Relaxed structures: W4SeTe7

A uniaxial stress strained W4SeTe7 along [100]. Positive strain is tensile. Indices refer to the conventional cell of the ordered crystal (Pm). On the hexagonal axes of the simpler crystal in which Se and Te aren't told apart, [100] is of the type <10-10>. The atoms and the rest of the lattice relaxed, so that the only stress is the imposed one.

W4SeTe7 (Pm), +0.8% uniaxial strain along [100], relaxed in r2SCAN+rVV10 (VASP):
{"group": "Pm", "cell": {"a": 6.133, "b": 3.508, "c": 14.14, "beta": 90.02}, "sites": [["Se", "1a", 0.1665, 0, 0.3671], ["Te", "1a", 0.1671, 0, 0.1236], ["Te", "1a", 0.8341, 0, 0.8763], ["Te", "1a", 0.8348, 0, 0.6207], ["Te", "1b", 0.3329, 0.5, 0.6203], ["Te", "1b", 0.3348, 0.5, 0.8764], ["Te", "1b", 0.6646, 0.5, 0.1285], ["Te", "1b", 0.6652, 0.5, 0.3812], ["W", "1a", 0.167, 0, 0.7487], ["W", "1a", 0.841, 0, 0.2545], ["W", "1b", 0.3257, 0.5, 0.2544], ["W", "1b", 0.6663, 0.5, 0.7482]]}

W4SeTe7 (Pm), +0.8% uniaxial strain along [100], relaxed in rev-vdW-DF2 (VASP):
{"group": "Pm", "cell": {"a": 6.119, "b": 3.501, "c": 14.014, "beta": 90.03}, "sites": [["Se", "1a", 0.1667, 0, 0.3696], ["Te", "1a", 0.1672, 0, 0.1208], ["Te", "1a", 0.8336, 0, 0.8791], ["Te", "1a", 0.835, 0, 0.6182], ["Te", "1b", 0.3326, 0.5, 0.6178], ["Te", "1b", 0.3347, 0.5, 0.8794], ["Te", "1b", 0.6647, 0.5, 0.1258], ["Te", "1b", 0.6655, 0.5, 0.3834], ["W", "1a", 0.167, 0, 0.749], ["W", "1a", 0.8413, 0, 0.2543], ["W", "1b", 0.3257, 0.5, 0.2543], ["W", "1b", 0.666, 0.5, 0.7483]]}

W4SeTe7 (Pm), +1.6% uniaxial strain along [100], relaxed in r2SCAN+rVV10 (VASP):
{"group": "Pm", "cell": {"a": 6.182, "b": 3.504, "c": 14.116, "beta": 90.03}, "sites": [["Se", "1a", 0.1658, 0, 0.3671], ["Te", "1a", 0.1663, 0, 0.1235], ["Te", "1a", 0.8345, 0, 0.8761], ["Te", "1a", 0.8357, 0, 0.6208], ["Te", "1b", 0.3336, 0.5, 0.6205], ["Te", "1b", 0.3355, 0.5, 0.8764], ["Te", "1b", 0.6639, 0.5, 0.1288], ["Te", "1b", 0.6645, 0.5, 0.381], ["W", "1a", 0.1672, 0, 0.7488], ["W", "1a", 0.8413, 0, 0.2545], ["W", "1b", 0.3251, 0.5, 0.2544], ["W", "1b", 0.6664, 0.5, 0.7482]]}

W4SeTe7 (Pm), +1.6% uniaxial strain along [100], relaxed in rev-vdW-DF2 (VASP):
{"group": "Pm", "cell": {"a": 6.168, "b": 3.496, "c": 13.99, "beta": 90.02}, "sites": [["Se", "1a", 0.1659, 0, 0.3695], ["Te", "1a", 0.1666, 0, 0.1208], ["Te", "1a", 0.8343, 0, 0.879], ["Te", "1a", 0.8358, 0, 0.6183], ["Te", "1b", 0.3333, 0.5, 0.618], ["Te", "1b", 0.3354, 0.5, 0.8792], ["Te", "1b", 0.664, 0.5, 0.126], ["Te", "1b", 0.6647, 0.5, 0.3832], ["W", "1a", 0.167, 0, 0.749], ["W", "1a", 0.8415, 0, 0.2543], ["W", "1b", 0.3254, 0.5, 0.2543], ["W", "1b", 0.6661, 0.5, 0.7483]]}

W4SeTe7 (Pm), +2.4% uniaxial strain along [100], relaxed in r2SCAN+rVV10 (VASP):
{"group": "Pm", "cell": {"a": 6.231, "b": 3.499, "c": 14.092, "beta": 90.03}, "sites": [["Se", "1a", 0.1652, 0, 0.367], ["Te", "1a", 0.1657, 0, 0.1236], ["Te", "1a", 0.8352, 0, 0.876], ["Te", "1a", 0.8364, 0, 0.6209], ["Te", "1b", 0.3343, 0.5, 0.6206], ["Te", "1b", 0.3362, 0.5, 0.8762], ["Te", "1b", 0.6632, 0.5, 0.129], ["Te", "1b", 0.6638, 0.5, 0.3808], ["W", "1a", 0.1672, 0, 0.7488], ["W", "1a", 0.8415, 0, 0.2545], ["W", "1b", 0.3248, 0.5, 0.2544], ["W", "1b", 0.6665, 0.5, 0.7482]]}

W4SeTe7 (Pm), +2.4% uniaxial strain along [100], relaxed in rev-vdW-DF2 (VASP):
{"group": "Pm", "cell": {"a": 6.217, "b": 3.492, "c": 13.961, "beta": 90.03}, "sites": [["Se", "1a", 0.1649, 0, 0.3695], ["Te", "1a", 0.1655, 0, 0.1208], ["Te", "1a", 0.8353, 0, 0.8789], ["Te", "1a", 0.8368, 0, 0.6184], ["Te", "1b", 0.3343, 0.5, 0.618], ["Te", "1b", 0.3365, 0.5, 0.8791], ["Te", "1b", 0.6629, 0.5, 0.1261], ["Te", "1b", 0.6637, 0.5, 0.3831], ["W", "1a", 0.1673, 0, 0.749], ["W", "1a", 0.8414, 0, 0.2543], ["W", "1b", 0.3248, 0.5, 0.2543], ["W", "1b", 0.6665, 0.5, 0.7483]]}

W4SeTe7 (Pm), +2.4% uniaxial strain along [100], other dimensions held, relaxed in r2SCAN+rVV10 (VASP):
{"group": "Pm", "cell": {"a": 6.231, "b": 3.513, "c": 14.168, "beta": 90.04}, "sites": [["Se", "1a", 0.1658, 0, 0.3662], ["Te", "1a", 0.1662, 0, 0.1244], ["Te", "1a", 0.8347, 0, 0.8752], ["Te", "1a", 0.8357, 0, 0.6217], ["Te", "1b", 0.3339, 0.5, 0.6214], ["Te", "1b", 0.3356, 0.5, 0.8754], ["Te", "1b", 0.6638, 0.5, 0.1297], ["Te", "1b", 0.6644, 0.5, 0.3801], ["W", "1a", 0.1669, 0, 0.7488], ["W", "1a", 0.8417, 0, 0.2545], ["W", "1b", 0.3251, 0.5, 0.2543], ["W", "1b", 0.6662, 0.5, 0.7482]]}

W4SeTe7 (Pm), +2.4% uniaxial strain along [100], other dimensions held, relaxed in rev-vdW-DF2 (VASP):
{"group": "Pm", "cell": {"a": 6.217, "b": 3.505, "c": 14.037, "beta": 90.04}, "sites": [["Se", "1a", 0.1657, 0, 0.3687], ["Te", "1a", 0.1662, 0, 0.1216], ["Te", "1a", 0.8347, 0, 0.8781], ["Te", "1a", 0.8359, 0, 0.6192], ["Te", "1b", 0.3338, 0.5, 0.6188], ["Te", "1b", 0.3357, 0.5, 0.8783], ["Te", "1b", 0.6637, 0.5, 0.1269], ["Te", "1b", 0.6644, 0.5, 0.3824], ["W", "1a", 0.1669, 0, 0.749], ["W", "1a", 0.8418, 0, 0.2543], ["W", "1b", 0.3252, 0.5, 0.2543], ["W", "1b", 0.6661, 0.5, 0.7483]]}
